Relaxed structures: HfZrN2O

In HfZrN2O, every Zr atom was replaced by Ti or Ge. Each began in the structure of HfZrN2O, and the atoms and the lattice relaxed within its symmetry.

HfZrN2O (I4mm), relaxed in PBEsol+U (VASP):
{"group": "I4mm", "cell": {"a": 3.978, "c": 10.922}, "sites": [["Hf", "2a", 0, 0, 0.9962], ["N", "4b", 0, 0.5, 0.0658], ["O", "2a", 0, 0, 0.8189], ["Zr", "2a", 0, 0, 0.6396]]}

HfTiN2O (I4mm), relaxed in PBEsol+U (VASP):
{"group": "I4mm", "cell": {"a": 3.897, "c": 10.455}, "sites": [["Hf", "2a", 0, 0, 0.9966], ["N", "4b", 0, 0.5, 0.072], ["O", "2a", 0, 0, 0.8105], ["Ti", "2a", 0, 0, 0.6353]]}

HfTiN2O (I4mm), relaxed in MS0 (VASP):
{"group": "I4mm", "cell": {"a": 3.875, "c": 10.404}, "sites": [["Hf", "2a", 0, 0, 0.005], ["N", "4b", 0, 0.5, 0.0816], ["O", "2a", 0, 0, 0.8176], ["Ti", "2a", 0, 0, 0.6448]]}

HfGeN2O (I4mm), unstable to distortion according to a learned potential, relaxed in MS0 (VASP):
{"group": "I4mm", "cell": {"a": 3.816, "c": 10.397}, "sites": [["Ge", "2a", 0, 0, 0.6384], ["Hf", "2a", 0, 0, 0.9908], ["N", "4b", 0, 0.5, 0.0758], ["O", "2a", 0, 0, 0.8055]]}

HfGeN2O (I4mm), held on the lattice of HfZrN2O, relaxed in MS0 (VASP):
{"group": "I4mm", "cell": {"a": 3.986, "c": 10.931}, "sites": [["Ge", "2a", 0, 0, 0.6514], ["Hf", "2a", 0, 0, 0], ["N", "4b", 0, 0.5, 0.081], ["O", "2a", 0, 0, 0.8171]]}
